Relaxed structures: HgZn2S3

In HgZn2S3, every Zn atom was replaced by Mg or Cd. Each began in the structure of HgZn2S3, and the atoms and the lattice relaxed within its symmetry.

HgCd2S3 (P63mc), relaxed in PBE (VASP):
{"group": "P6_3mc", "cell": {"a": 4.213, "c": 20.616}, "sites": [["Cd", "2a", 0, 0, 0.4992], ["Cd", "2b", "1/3", "2/3", 0.8334], ["Hg", "2b", "1/3", "2/3", 0.1671], ["S", "2a", 0, 0, 0.1241], ["S", "2b", "1/3", "2/3", 0.2929], ["S", "2b", "1/3", "2/3", 0.9583]]}

HgCd2S3 (P63mc), held on the lattice of HgZn2S3, relaxed in PBE (VASP):
{"group": "P6_3mc", "cell": {"a": 3.958, "c": 19.706}, "sites": [["Cd", "2a", 0, 0, 0.4997], ["Cd", "2b", "1/3", "2/3", 0.8343], ["Hg", "2b", "1/3", "2/3", 0.1685], ["S", "2a", 0, 0, 0.1229], ["S", "2b", "1/3", "2/3", 0.2923], ["S", "2b", "1/3", "2/3", 0.9574]]}
